Computed properties of MgSb2 (Immm)

The starting structure is a calculated one from the Alexandria database (agm005464994).

Method
The geometry is from r2SCAN (our DFT code, 500 eV cutoff) under symmetry constraints. Single-point runs followed with the hybrid HSEsol+SOC (our DFT code). Values from the hybrid HSE06 (our DFT code) and PBEsol (our DFT code) follow a separate relaxation.

Computing times, on virtual CPUs of a shared AMD EPYC server
Method | k-points | One run
r2SCAN (our DFT code) | 8×8×8 | 63 s on 1 CPU
r2SCAN (VASP) | 8×8×8 | not given
PBEsol (our DFT code) | 8×8×8 | 40 s on 1 CPU
r2SCAN+SOC (our DFT code) | 8×8×8 | 74 s on 2 CPUs
MVS (VASP) | 8×8×8 | not given
HSEsol+SOC (our DFT code) | 7×7×7 | 2.4 min on 16 CPUs
HSE06 (our DFT code) | 7×7×7 | 35 s on 8 CPUs
One run is the wall time to compute the 6-atom cell from scratch, at fixed geometry with those k-points, plus any analysis of its bands, orbitals and charges, which differs between methods.

HSE06 tends to make a metal's bands too wide and its moments too large, so a GGA is often nearer to measurement. HSEsol+SOC tends to make a metal's bands too wide and its moments too large, so a GGA is often nearer to measurement. HSEsol is HSE06's screened hybrid on PBEsol in place of PBE. The density of states is a broadened average over interpolated bands, and can be 20% or more from the value at the Fermi level itself.

Structure
data_MgSb2
_symmetry_space_group_name_H-M 'Immm'
_symmetry_Int_Tables_number 71
_cell_length_a 5.306
_cell_length_b 6.006
_cell_length_c 9.86
_cell_angle_alpha 90
_cell_angle_beta 90
_cell_angle_gamma 90
loop_
_atom_site_label
_atom_site_fract_x
_atom_site_fract_y
_atom_site_fract_z
Mg1 0 0 0.3304
Sb1 0 0 0
Sb2 0 0.5 0
Sb3 0.5 0 0.1719

Properties
Formation energy (eV/atom): r2SCAN gives −0.122, HSE06 gives −0.141, PBEsol gives −0.135
Volume per atom (Å³): r2SCAN gives 26.19, HSE06 gives 25.85, PBEsol gives 25.58
Bulk modulus (GPa): PBEsol gives 56
Density of states at E_F (states/eV per atom): r2SCAN gives 0.36, HSE06 gives 0.27, PBEsol gives 0.38, HSEsol+SOC gives 0.28
Shear modulus (GPa): PBEsol gives 25
Debye temperature from elasticity (K): PBEsol gives 236
Highest phonon at Γ (cm⁻¹): PBEsol gives 191

It has no band gap in r2SCAN, and the states at the Fermi level are mainly Sb p. It has none in HSEsol+SOC or HSE06 either.

Stability
At 0 K, PBEsol finds no imaginary vibration at the zone centre, though the machine-learned potential PET-MAD-S 1.6 finds it unstable, with imaginary vibration at the zone centre (down to 61i cm⁻¹).